SrHo2Ni2P4 (C2/c)

The starting structure is that of Sr3Al2As4 (C2/c), with the Sr on one of its sites replaced by Ho, Al replaced by Ni, and As replaced by P.

Method
VASP relaxed the atoms and the lattice in PBE, with PBE PAW potentials (P, Ni_pv, Sr_sv, Ho_3), a 520 eV cutoff, Gaussian smearing of 0.1 eV and 4×4×4 k-points along the computed cell's own vectors. The spins are collinear and spin–orbit coupling is left out, so no moment has an orbital part. An atom's moment is the part within a sphere round it, so the atoms' moments needn't add up to the cell's.

Computing times, on virtual CPUs of a shared Intel Xeon server
Method | k-points | Work | Runs | Total CPU time
PBE (VASP) | 4×4×4 | 1 cell of 18 atoms, relaxed | 5 | 4.2 h
A total includes any relaxation, mostly from another method's geometry, and further runs for band edges, spin states, other properties or references, whose cells and meshes can differ.

The atoms moved far, or the cell changed much in shape, as it relaxed. So its bonds may not be those of the starting structure. The 4f electrons of Ho are frozen in the core, as in Ho³⁺, so no computed moment includes theirs. By Hund's rules the free ion has 10 μB, from spin and orbit together, and a crystal's field can lower that. The PBE formation energy is against the pure elements, each relaxed by the same method, and has no fitted corrections. In a test on known compounds, such values lay typically 0.05 eV per atom from measured enthalpies, and over 0.18 in one case of ten. It doesn't show whether the crystal is stable against other compounds.

Structure
The crystal is monoclinic (C2/c). Its 18-atom cell in fractional coordinates:
a, b, c = 7.357, 7.357, 7.019 Å; α, β, γ = 99.12°, 99.12°, 75.71°
P 0.7126 0.0936 0.9971
P 0.9064 0.2874 0.5029
P 0.2874 0.9064 0.0029
P 0.0936 0.7126 0.4971
P 0.621 0.7847 0.6241
P 0.2153 0.379 0.8759
P 0.379 0.2153 0.3759
P 0.7847 0.621 0.1241
Ni 0.5889 0.8317 0.9477
Ni 0.1683 0.4111 0.5523
Ni 0.4111 0.1683 0.0523
Ni 0.8317 0.5889 0.4477
Sr 0.5831 0.4169 0.75
Sr 0.4169 0.5831 0.25
Ho 0.7369 0.9833 0.3638
Ho 0.0167 0.2631 0.1362
Ho 0.2631 0.0167 0.6362
Ho 0.9833 0.7369 0.8638

Spin moments in μB, without the 4f electrons of Ho, in the same order of atoms:
PBE: 0.00 0.00 0.00 0.00 0.00 0.00 0.00 0.00 0.00 0.00 0.00 0.00 0.00 0.00 0.00 0.00 0.00 0.00

Results
Net spin moment of the 18-atom cell, without the 4f electrons of Ho: PBE gives 0.00 μB
Formation energy: PBE gives −0.990 eV/atom
Volume: PBE gives 20.04 Å³ per atom

In PBE the state given has no atom with a moment of 0.1 μB or more, and no gap or one of under 0.1 eV. Its spins started with sizes of 1.5 μB on Ni. The crystal was first relaxed from a start with parallel spins, and two other patterns of signs were then tried at that geometry. Both ended with much the same moments as the first. An order that wasn't tried may lie lower. The relaxation kept the symmetry of the atoms and their starting spins. Any distortions of under 0.02 Å were then averaged out.